Relaxed structures: YScN2

The Sc and Y atoms of YScN2 were arranged in different patterns on the sites that they share. All patterns used one cell of 12 atoms with 6 of these sites, and the atoms and the lattice relaxed.

YScN2 (R-3m), relaxed in PBEsol (Quantum ESPRESSO):
{"group": "R-3m", "cell": {"a": 3.3, "c": 16.16}, "sites": [["N", "6c", 0, 0, 0.2549], ["Sc", "3a", 0, 0, 0], ["Y", "3b", 0, 0, 0.5]]}
